Relaxed structures: Ga4AsPSb2

A uniaxial stress strained Ga4AsPSb2 along [100]. Positive strain is tensile. The atoms and the rest of the lattice relaxed, so that the only stress is the imposed one.

Ga4AsPSb2 (I-4), relaxed in B3LYP (our DFT code):
{"group": "I-4", "cell": {"a": 5.948, "c": 11.834}, "sites": [["As", "2b", 0, 0, 0.5], ["Ga", "8g", 0.2206, 0.7434, 0.6273], ["P", "2d", 0, 0.5, 0.75], ["Sb", "2a", 0, 0, 0], ["Sb", "2c", 0, 0.5, 0.25]]}

Ga4AsPSb2 (I-4), +0.5% uniaxial strain along [100], relaxed in HSE06 (our DFT code):
{"group": "C2", "cell": {"a": 8.301, "b": 11.633, "c": 5.851, "beta": 134.82}, "sites": [["As", "2a", 0, 0.5001, 0], ["Ga", "4c", 0.2195, 0.3727, 0.9629], ["Ga", "4c", 0.2434, 0.1273, 0.5238], ["P", "2b", 0, 0.25, 0.5], ["Sb", "2a", 0, 0.9999, 0], ["Sb", "2b", 0, 0.75, 0.5]]}

Ga4AsPSb2 (I-4), +0.5% uniaxial strain along [100], relaxed in PBEsol (our DFT code):
{"group": "C2", "cell": {"a": 8.263, "b": 11.573, "c": 5.824, "beta": 134.81}, "sites": [["As", "2a", 0, 0.5001, 0], ["Ga", "4c", 0.2186, 0.3726, 0.9618], ["Ga", "4c", 0.2431, 0.1274, 0.5244], ["P", "2b", 0, 0.25, 0.5], ["Sb", "2a", 0, 0.9999, 0], ["Sb", "2b", 0, 0.7501, 0.5]]}

Ga4AsPSb2 (I-4), +0.5% uniaxial strain along [100], relaxed in r2SCAN (our DFT code):
{"group": "C2", "cell": {"a": 8.287, "b": 11.613, "c": 5.841, "beta": 134.82}, "sites": [["As", "2a", 0, 0.5001, 0], ["Ga", "4c", 0.219, 0.3727, 0.9624], ["Ga", "4c", 0.2434, 0.1273, 0.5243], ["P", "2b", 0, 0.25, 0.5], ["Sb", "2a", 0, 0.9999, 0], ["Sb", "2b", 0, 0.75, 0.5]]}

Ga4AsPSb2 (I-4), +0.5% uniaxial strain along [100], relaxed in B3LYP (our DFT code):
{"group": "C2", "cell": {"a": 8.427, "b": 11.817, "c": 5.94, "beta": 134.82}, "sites": [["As", "2a", 0, 0.5001, 0], ["Ga", "4c", 0.2206, 0.3727, 0.964], ["Ga", "4c", 0.2434, 0.1273, 0.5227], ["P", "2b", 0, 0.25, 0.5], ["Sb", "2a", 0, 0.9999, 0], ["Sb", "2b", 0, 0.75, 0.5]]}

Ga4AsPSb2 (I-4), +1% uniaxial strain along [100], relaxed in HSE06 (our DFT code):
{"group": "C2", "cell": {"a": 8.316, "b": 11.616, "c": 5.843, "beta": 134.63}, "sites": [["As", "2a", 0, 0.5001, 0], ["Ga", "4c", 0.2195, 0.3727, 0.9629], ["Ga", "4c", 0.2434, 0.1273, 0.5238], ["P", "2b", 0, 0.2499, 0.5], ["Sb", "2a", 0, 0.9999, 0], ["Sb", "2b", 0, 0.7501, 0.5]]}

Ga4AsPSb2 (I-4), +1% uniaxial strain along [100], relaxed in PBEsol (our DFT code):
{"group": "C2", "cell": {"a": 8.278, "b": 11.555, "c": 5.816, "beta": 134.63}, "sites": [["As", "2a", 0, 0.5002, 0], ["Ga", "4c", 0.2186, 0.3726, 0.9618], ["Ga", "4c", 0.2431, 0.1274, 0.5243], ["P", "2b", 0, 0.2499, 0.5], ["Sb", "2a", 0, 0.9998, 0], ["Sb", "2b", 0, 0.7501, 0.5]]}

Ga4AsPSb2 (I-4), +1% uniaxial strain along [100], relaxed in r2SCAN (our DFT code):
{"group": "C2", "cell": {"a": 8.302, "b": 11.596, "c": 5.833, "beta": 134.63}, "sites": [["As", "2a", 0, 0.5001, 0], ["Ga", "4c", 0.219, 0.3727, 0.9624], ["Ga", "4c", 0.2434, 0.1273, 0.5242], ["P", "2b", 0, 0.2499, 0.5], ["Sb", "2a", 0, 0.9999, 0], ["Sb", "2b", 0, 0.7501, 0.5]]}

Ga4AsPSb2 (I-4), +1% uniaxial strain along [100], relaxed in B3LYP (our DFT code):
{"group": "C2", "cell": {"a": 8.443, "b": 11.801, "c": 5.932, "beta": 134.64}, "sites": [["As", "2a", 0, 0.5001, 0], ["Ga", "4c", 0.2206, 0.3727, 0.964], ["Ga", "4c", 0.2434, 0.1273, 0.5225], ["P", "2b", 0, 0.2499, 0.5], ["Sb", "2a", 0, 0.9999, 0], ["Sb", "2b", 0, 0.7501, 0.5]]}

Ga4AsPSb2 (I-4), +1.5% uniaxial strain along [100], relaxed in HSE06 (our DFT code):
{"group": "C2", "cell": {"a": 8.332, "b": 11.599, "c": 5.835, "beta": 134.45}, "sites": [["As", "2a", 0, 0.5002, 0], ["Ga", "4c", 0.2195, 0.3727, 0.9629], ["Ga", "4c", 0.2434, 0.1273, 0.5237], ["P", "2b", 0, 0.2499, 0.5], ["Sb", "2a", 0, 0.9998, 0], ["Sb", "2b", 0, 0.7501, 0.5]]}

Ga4AsPSb2 (I-4), +1.5% uniaxial strain along [100], relaxed in PBEsol (our DFT code):
{"group": "C2", "cell": {"a": 8.293, "b": 11.537, "c": 5.807, "beta": 134.45}, "sites": [["As", "2a", 0, 0.5002, 0], ["Ga", "4c", 0.2186, 0.3726, 0.9618], ["Ga", "4c", 0.2431, 0.1274, 0.5242], ["P", "2b", 0, 0.2499, 0.5], ["Sb", "2a", 0, 0.9997, 0], ["Sb", "2b", 0, 0.7502, 0.5]]}

Ga4AsPSb2 (I-4), +1.5% uniaxial strain along [100], relaxed in r2SCAN (our DFT code):
{"group": "C2", "cell": {"a": 8.317, "b": 11.579, "c": 5.825, "beta": 134.45}, "sites": [["As", "2a", 0, 0.5002, 0], ["Ga", "4c", 0.219, 0.3727, 0.9624], ["Ga", "4c", 0.2434, 0.1273, 0.5241], ["P", "2b", 0, 0.2499, 0.5], ["Sb", "2a", 0, 0.9998, 0], ["Sb", "2b", 0, 0.7501, 0.5]]}

Ga4AsPSb2 (I-4), +1.5% uniaxial strain along [100], relaxed in B3LYP (our DFT code):
{"group": "C2", "cell": {"a": 8.459, "b": 11.786, "c": 5.925, "beta": 134.46}, "sites": [["As", "2a", 0, 0.5002, 0], ["Ga", "4c", 0.2205, 0.3727, 0.964], ["Ga", "4c", 0.2434, 0.1273, 0.5224], ["P", "2b", 0, 0.2499, 0.5], ["Sb", "2a", 0, 0.9998, 0], ["Sb", "2b", 0, 0.7501, 0.5]]}

Ga4AsPSb2 (I-4), +1.5% uniaxial strain along [100], relaxed in LDA (CP2K):
{"group": "C2", "cell": {"a": 8.228, "b": 11.461, "c": 5.762, "beta": 134.45}, "sites": [["As", "2a", 0, 0.5002, 0], ["Ga", "4c", 0.2196, 0.3726, 0.9627], ["Ga", "4c", 0.2431, 0.1274, 0.5232], ["P", "2b", 0, 0.2499, 0.5], ["Sb", "2a", 0, 0.9997, 0], ["Sb", "2b", 0, 0.7501, 0.5]]}

Ga4AsPSb2 (I-4), +1.5% uniaxial strain along [100], other dimensions held, relaxed in HSE06 (our DFT code):
{"group": "C2", "cell": {"a": 8.349, "b": 11.651, "c": 5.86, "beta": 134.57}, "sites": [["As", "2a", 0, 0.5001, 0], ["Ga", "4c", 0.2196, 0.3727, 0.963], ["Ga", "4c", 0.2434, 0.1273, 0.5236], ["P", "2b", 0, 0.2499, 0.5], ["Sb", "2a", 0, 0.9998, 0], ["Sb", "2b", 0, 0.7501, 0.5]]}

Ga4AsPSb2 (I-4), +1.5% uniaxial strain along [100], other dimensions held, relaxed in PBEsol (our DFT code):
{"group": "C2", "cell": {"a": 8.311, "b": 11.592, "c": 5.833, "beta": 134.57}, "sites": [["As", "2a", 0, 0.5002, 0], ["Ga", "4c", 0.2187, 0.3726, 0.9619], ["Ga", "4c", 0.2431, 0.1274, 0.5241], ["P", "2b", 0, 0.2499, 0.5], ["Sb", "2a", 0, 0.9998, 0], ["Sb", "2b", 0, 0.7501, 0.5]]}

Ga4AsPSb2 (I-4), +1.5% uniaxial strain along [100], other dimensions held, relaxed in r2SCAN (our DFT code):
{"group": "C2", "cell": {"a": 8.334, "b": 11.631, "c": 5.849, "beta": 134.57}, "sites": [["As", "2a", 0, 0.5001, 0], ["Ga", "4c", 0.2191, 0.3727, 0.9625], ["Ga", "4c", 0.2434, 0.1273, 0.5241], ["P", "2b", 0, 0.2499, 0.5], ["Sb", "2a", 0, 0.9998, 0], ["Sb", "2b", 0, 0.7501, 0.5]]}

Ga4AsPSb2 (I-4), +1.5% uniaxial strain along [100], other dimensions held, relaxed in B3LYP (our DFT code):
{"group": "C2", "cell": {"a": 8.475, "b": 11.834, "c": 5.948, "beta": 134.57}, "sites": [["As", "2a", 0, 0.5001, 0], ["Ga", "4c", 0.2207, 0.3727, 0.9641], ["Ga", "4c", 0.2434, 0.1273, 0.5224], ["P", "2b", 0, 0.2499, 0.5], ["Sb", "2a", 0, 0.9998, 0], ["Sb", "2b", 0, 0.7501, 0.5]]}
